Relaxed structures: In2GaAl3N6

Biaxial strain was applied to In2GaAl3N6 in the (001) plane. Positive strain is tensile. Indices refer to the conventional cell of the ordered crystal (Cm). The atoms and the rest of the lattice relaxed, so that the only stress is the imposed one.

In2GaAl3N6 (Cm), -1.2% biaxial strain in the (001) plane, relaxed in PBE (VASP):
{"group": "Cm", "cell": {"a": 11.999, "b": 3.233, "c": 7.839, "beta": 104.44}, "sites": [["Al", "2a", 0.0516, 0.5, 0.1123], ["Al", "2a", 0.3892, 0.5, 0.7803], ["Al", "2a", 0.4461, 0.5, 0.3799], ["Ga", "2a", 0.284, 0, 0.0574], ["In", "2a", 0.105, 0.5, 0.7312], ["In", "2a", 0.2262, 0, 0.4379], ["N", "2a", 0.0602, 0, 0.2477], ["N", "2a", 0.1843, 0.5, 0.012], ["N", "2a", 0.247, 0.5, 0.6179], ["N", "2a", 0.3639, 0, 0.3075], ["N", "2a", 0.4101, 0, 0.9249], ["N", "2a", 0.4922, 0.5, 0.6309]]}

In2GaAl3N6 (Cm), -2.4% biaxial strain in the (001) plane, relaxed in PBE (VASP):
{"group": "Cm", "cell": {"a": 11.853, "b": 3.194, "c": 7.903, "beta": 104.22}, "sites": [["Al", "2a", 0.0519, 0.5, 0.1121], ["Al", "2a", 0.389, 0.5, 0.7801], ["Al", "2a", 0.4465, 0.5, 0.3804], ["Ga", "2a", 0.2846, 0, 0.0583], ["In", "2a", 0.1052, 0.5, 0.7331], ["In", "2a", 0.226, 0, 0.4386], ["N", "2a", 0.0607, 0, 0.2478], ["N", "2a", 0.1841, 0.5, 0.0106], ["N", "2a", 0.2468, 0.5, 0.6184], ["N", "2a", 0.3633, 0, 0.3064], ["N", "2a", 0.4107, 0, 0.9252], ["N", "2a", 0.4913, 0.5, 0.6291]]}

In2GaAl3N6 (Cm), -3.6% biaxial strain in the (001) plane, relaxed in PBE (VASP):
{"group": "Cm", "cell": {"a": 11.708, "b": 3.155, "c": 7.966, "beta": 104.02}, "sites": [["Al", "2a", 0.0521, 0.5, 0.1119], ["Al", "2a", 0.3888, 0.5, 0.7797], ["Al", "2a", 0.4469, 0.5, 0.3809], ["Ga", "2a", 0.2854, 0, 0.0592], ["In", "2a", 0.1053, 0.5, 0.7351], ["In", "2a", 0.2257, 0, 0.4393], ["N", "2a", 0.0611, 0, 0.2478], ["N", "2a", 0.184, 0.5, 0.0092], ["N", "2a", 0.2465, 0.5, 0.6189], ["N", "2a", 0.3626, 0, 0.3054], ["N", "2a", 0.4112, 0, 0.9254], ["N", "2a", 0.4903, 0.5, 0.6273]]}

In2GaAl3N6 (Cm), -3.6% biaxial strain in the (001) plane, other dimensions held, relaxed in PBE (VASP):
{"group": "Cm", "cell": {"a": 11.708, "b": 3.155, "c": 7.758, "beta": 104.16}, "sites": [["Al", "2a", 0.0519, 0.5, 0.1125], ["Al", "2a", 0.3888, 0.5, 0.7807], ["Al", "2a", 0.4466, 0.5, 0.3802], ["Ga", "2a", 0.2848, 0, 0.0572], ["In", "2a", 0.1045, 0.5, 0.7337], ["In", "2a", 0.2262, 0, 0.4378], ["N", "2a", 0.061, 0, 0.2477], ["N", "2a", 0.1845, 0.5, 0.0116], ["N", "2a", 0.2464, 0.5, 0.6189], ["N", "2a", 0.3638, 0, 0.3057], ["N", "2a", 0.4109, 0, 0.9252], ["N", "2a", 0.4907, 0.5, 0.6288]]}
